Crystal record: CaInP (P3m1)

This crystal was built from SrInP (P3m1) by replacing Sr by Ca.

Method
VASP relaxed the cell in r2SCAN, with PBE PAW potentials (P, Ca_sv, In_d), a 520 eV cutoff, Gaussian smearing of 0.02 eV. That geometry also served for the hybrid HSE06 (VASP).

Computing times, on virtual CPUs of a shared Intel Xeon server
Method | k-points | One run
r2SCAN (VASP) | 9×9×6 | not given
MS2 (GPAW) | 9×9×6 | 2.2 min on 2 CPUs
HLE17 (VASP) | 9×9×6 | not given
HSE06 (VASP) | 5×5×3 | not given
One run is the wall time to compute the 3-atom cell from scratch, at fixed geometry with those k-points, plus any analysis of its bands, orbitals and charges, which differs between methods.

The formation energy's elemental references include orthorhombic P. A mobility here is the drift mobility that phonons alone allow, with no impurities, defects or alloy disorder; a Hall mobility can be 0.6 to 2 times that. It is from the Boltzmann equation at the r2SCAN geometry, with bands fitted to a separate HSE06 run and spin–orbit coupling added. The phonons and couplings are PBEsol's, as the program for them takes no meta-GGA. The phonons are adjusted to match the speeds of sound and zone-centre vibrations of r2SCAN (VASP), and PBEsol's permittivity is lowered by a rule tuned to measured ones. In tests with r2SCAN the mobility was 0.7 to 1.2 times the highest measured one for the purest crystals (Si, Ge, GaAs and InP). Across 33 crystals this ratio was typically 1.3, as it was with PBEsol, and between 0.8 and 5 in four cases out of five. A change of under about 10% can be numerical. For electrons, two kinds of valley lie so close in energy that HSE06's usual error could change the mobility greatly.

Structure
The crystal is trigonal (P3m1). Its primitive cell in JSON:
{"lattice_angstrom": [[4.0547, 0.0, 0.0], [-2.0273, 3.5115, 0.0], [0.0, 0.0, 5.485]], "species": ["P", "Ca", "In"], "fractional": [[0.6667, 0.3333, 0.6997], [0.0, 0.0, 0.9944], [0.3333, 0.6667, 0.4568]]}

Properties
Method | Band gap (eV) | Formation energy (eV/atom) | Volume per atom (Å³) | Electron mobility at 300 K (mean over directions), in cm²/(V s)
r2SCAN | 0.75 | −0.807 | 26.03 | 161
HSE06 | 0.84 | n/a | n/a | n/a

In r2SCAN the gap is indirect. PBEsol+D3(BJ) in the program GPAW disagrees on the band gap, giving 0.37 eV. Local-orbital BLYP+D3 in the program SIESTA disagrees on the band gap, giving 0.39 eV.

Stability
At 0 K, r2SCAN finds no imaginary vibration at the zone centre.